Relaxed structures: Al5GaP5As

In Al5GaP5As, every P atom was replaced by N or Sb. Each began in the structure of Al5GaP5As, and the atoms and the lattice relaxed within its symmetry.

Al5GaP5As (P1), relaxed in r2SCAN+D4+SOC:
12
Lattice="6.1365 -2.7442 0.0002 6.1367 2.7447 0.0005 -2.4542 0.0003 7.3661" pbc="T T T"
P 6.136 0.461 0
Al 7.984 1.823 0.61
P 9.815 0.456 1.211
Al 5.53 -0.943 1.801
P 1.233 0.456 2.441
Al 9.167 -0.878 3.054
As 4.909 0.46 3.684
Al 0.653 -0.878 4.315
P 8.588 0.457 4.927
Al 4.288 -0.942 5.565
P 0.004 0.457 6.154
Ga 1.835 1.821 6.755

Al5GaN5As (P1), relaxed in PBEsol:
12
Lattice="5.1016 -2.3112 0.0279 5.0992 2.3059 0.0252 -2.0083 -0.0026 6.1952" pbc="T T T"
N 5.14 0.314 0.043
Al 6.641 1.495 0.528
N 8.106 0.399 1.016
Al 4.611 -0.954 1.388
N 1.047 0.388 1.984
Al 7.411 -0.551 2.531
As 4.09 0.433 3.123
Al 0.773 -0.546 3.706
N 7.155 0.41 4.229
Al 3.588 -0.954 4.865
N 0.047 0.337 5.25
Ga 1.549 1.49 5.728

Al5GaN5As (P1), relaxed in r2SCAN:
12
Lattice="5.108 -2.3083 0.0212 5.1056 2.3029 0.0184 -2.0189 -0.0026 6.1907" pbc="T T T"
N 5.148 0.311 0.037
Al 6.652 1.496 0.521
N 8.116 0.401 1.008
Al 4.617 -0.948 1.381
N 1.044 0.391 1.984
Al 7.427 -0.559 2.52
As 4.092 0.427 3.114
Al 0.758 -0.554 3.7
N 7.16 0.414 4.21
Al 3.584 -0.949 4.853
N 0.037 0.337 5.241
Ga 1.541 1.491 5.717

Al5GaN5As (P1), relaxed in r2SCAN+D4+SOC:
12
Lattice="5.0917 -2.3018 0.0221 5.0894 2.2965 0.0194 -2.0112 -0.0026 6.1721" pbc="T T T"
N 5.131 0.311 0.037
Al 6.63 1.491 0.52
N 8.09 0.4 1.006
Al 4.602 -0.946 1.378
N 1.041 0.389 1.977
Al 7.402 -0.556 2.514
As 4.079 0.427 3.106
Al 0.759 -0.55 3.689
N 7.138 0.412 4.2
Al 3.574 -0.947 4.84
N 0.039 0.336 5.226
Ga 1.538 1.487 5.701

Al5GaSb5As (P1), relaxed in PBEsol:
12
Lattice="6.7828 -3.0335 -0.0006 6.7823 3.0322 -0.0013 -2.7142 -0.0008 8.1448" pbc="T T T"
Al 2.022 -0.983 0.679
Sb 10.855 0.5 1.395
Al 6.081 -0.939 2.132
Sb 1.342 0.506 2.755
Al 3.49 1.917 3.437
As 5.425 0.493 4.072
Al 7.361 1.923 4.713
Sb 9.507 0.501 5.392
Al 4.766 -0.938 6.008
Sb 0.002 0.521 6.747
Ga 8.836 -0.982 7.46
Sb 4.061 0.503 8.14

Al5GaSb5As (P1), relaxed in r2SCAN:
12
Lattice="6.8025 -3.0425 -0.0005 6.8021 3.0415 -0.0011 -2.7219 -0.0006 8.1683" pbc="T T T"
Al 2.028 -0.987 0.682
Sb 10.889 0.502 1.4
Al 6.1 -0.941 2.139
Sb 1.347 0.507 2.762
Al 3.5 1.923 3.447
As 5.441 0.496 4.084
Al 7.383 1.929 4.725
Sb 9.534 0.504 5.408
Al 4.779 -0.939 6.025
Sb -0.001 0.52 6.766
Ga 8.861 -0.987 7.481
Sb 4.075 0.505 8.164

Al5GaSb5As (P1), relaxed in r2SCAN+D4+SOC:
12
Lattice="6.7777 -3.0314 -0.0005 6.7772 3.0303 -0.0012 -2.712 -0.0007 8.1383" pbc="T T T"
Al 2.021 -0.983 0.679
Sb 10.849 0.5 1.395
Al 6.077 -0.938 2.132
Sb 1.342 0.505 2.752
Al 3.488 1.916 3.434
As 5.421 0.494 4.069
Al 7.355 1.922 4.708
Sb 9.5 0.502 5.388
Al 4.762 -0.936 6.003
Sb -0.001 0.518 6.741
Ga 8.829 -0.983 7.454
Sb 4.06 0.502 8.134
